Relaxed structures: HfMoCN

Shear strain was applied to HfMoCN between [11-20] and [0001]. The strain is the decrease of the right angle between them, in hundredths of a radian. Only the atoms relaxed in the strained cells.

HfMoCN (P3m1), +2.25% shear strain between [11-20] and [0001], relaxed in PBE (VASP):
4
Lattice="1.5127 0.017 2.62 1.5127 0.017 -2.62 0.0626 5.5653 0" pbc="T T T"
Hf 1.538 1.426 -0.876
C 0.037 2.869 0
N 3.077 5.524 0.001
Mo 1.556 4.161 0.875

HfMoCN (P3m1), +4.5% shear strain between [11-20] and [0001], relaxed in PBE (VASP):
4
Lattice="1.5127 0.034 2.62 1.5127 0.034 -2.62 0.1252 5.5653 0" pbc="T T T"
Hf 1.563 1.444 -0.882
C 0.074 2.869 0
N 3.128 5.557 0.005
Mo 1.598 4.178 0.878

HfMoCN (P3m1), +6.75% shear strain between [11-20] and [0001], relaxed in PBE (VASP):
4
Lattice="1.5127 0.0511 2.62 1.5127 0.0511 -2.62 0.1878 5.5653 0" pbc="T T T"
Hf 1.591 1.463 -0.893
C 0.111 2.87 -0.001
N 3.178 5.589 0.011
Mo 1.641 4.195 0.883
